Relaxed structures: WRhNi4

In WRhNi4, a fraction x of the Rh atoms was replaced by Ir. Every composition used one cell of 24 atoms with 4 of these sites, and the atoms and the lattice relaxed.

WRhNi4 (F-43m), relaxed in PBEsol (VASP):
{"group": "F-43m", "cell": {"a": 6.512}, "sites": [["Ni", "16e", 0.125, 0.125, 0.375], ["Rh", "4d", 0.25, 0.25, 0.75], ["W", "4a", 0, 0, 0]]}

W4IrRh3Ni16 (P-43m), relaxed in PBEsol (VASP):
{"group": "P-43m", "cell": {"a": 6.513}, "sites": [["Ir", "1a", 0, 0, 0], ["Ni", "4e", 0.3751, 0.3751, 0.6249], ["Ni", "12i", 0.1251, 0.1251, 0.6248], ["Rh", "3c", 0, 0.5, 0.5], ["W", "4e", 0.2492, 0.2492, 0.2492]]}

W2IrRhNi8 (P-4m2), relaxed in r2SCAN (VASP):
{"group": "P-4m2", "cell": {"a": 4.622, "c": 6.537}, "sites": [["Ir", "1b", 0.5, 0.5, 0], ["Ni", "4j", 0, 0.2499, 0.8746], ["Ni", "4k", 0.2499, 0.5, 0.6246], ["Rh", "1d", 0, 0, 0.5], ["W", "2g", 0, 0.5, 0.248]]}

W2IrRhNi8 (P-4m2), relaxed in PBEsol (VASP):
{"group": "P-4m2", "cell": {"a": 4.607, "c": 6.514}, "sites": [["Ir", "1b", 0.5, 0.5, 0], ["Ni", "4j", 0, 0.2499, 0.8747], ["Ni", "4k", 0.2499, 0.5, 0.6247], ["Rh", "1d", 0, 0, 0.5], ["W", "2g", 0, 0.5, 0.2483]]}

W4Ir3RhNi16 (P-43m), relaxed in PBEsol (VASP):
{"group": "P-43m", "cell": {"a": 6.517}, "sites": [["Ir", "3d", 0, 0, 0.5], ["Ni", "4e", 0.1251, 0.1251, 0.1251], ["Ni", "12i", 0.1252, 0.3751, 0.3751], ["Rh", "1b", 0.5, 0.5, 0.5], ["W", "4e", 0.2491, 0.2491, 0.7509]]}

WIrNi4 (F-43m), relaxed in PBEsol (VASP):
{"group": "F-43m", "cell": {"a": 6.518}, "sites": [["Ir", "4d", 0.25, 0.25, 0.75], ["Ni", "16e", 0.125, 0.125, 0.375], ["W", "4a", 0, 0, 0]]}
